Orthorhombic ZnIn2Se4 from first principles

This crystal was built from CdIn2Se4 (I-4) by rearranging the Cd and In atoms into a pattern of space group Aem2, then replacing Cd by Zn.

Method
VASP relaxed the cell in PBEsol, with PBE PAW potentials (Zn, Se, In_d), a 450 eV cutoff, Gaussian smearing of 0.02 eV. That geometry also served for the hybrid HSE06@PBE (GPAW). A copy was also relaxed with the machine-learned potential PET-MAD-S 1.6+D3(BJ).

Computing times, on virtual CPUs of a shared server
Method | k-points | One run
PBEsol (VASP) | 4×4×3 | not given
HSE06@PBE (GPAW) | 2×2×2 | 3.3 min on 4 CPUs
PET-MAD-S 1.6+D3(BJ) | n/a | under 1 s on 1 CPU
One run is the wall time to compute the 14-atom cell from scratch, at fixed geometry with those k-points, plus any analysis of its bands, orbitals and charges, which differs between methods.

Structure
Orthorhombic, Aem2 (No. 39), with a = 8.034 Å, b = 8.043 Å, c = 11.478 Å
Se 4c (0.473, 1/4, 0.3612), 4c (0.028, 1/4, 0.3803), 8d (0.238, 0.028, 0.1364)
Zn 4a (0, 0, 0.4999)
In 4b (1/2, 0, 0.0063), 4c (0.235, 1/4, 0.7536)

Stability
At 0 K, PET-MAD-S 1.6+D3(BJ) finds no imaginary vibration at the zone centre.

Properties
Band gap (eV): PBEsol gives 0.85, HSE06@PBE gives 1.74
Formation energy (eV/atom): PBEsol gives −0.550, PET-MAD-S 1.6+D3(BJ) gives −0.742
Volume per atom (Å³): PBEsol gives 26.49, PET-MAD-S 1.6+D3(BJ) gives 26.77
Bulk modulus (GPa): PET-MAD-S 1.6+D3(BJ) gives 37

In PBEsol the gap is direct in this ordered cell; the valence edge is mainly Se p; the conduction edge is mainly Se p, Se s and In s.

Experiment
The measured band gap is 1.74 eV (quoted by El-Nahass et al., 2013; on samples of about this composition whose sites are disordered), while HSE06@PBE gives 1.74 eV.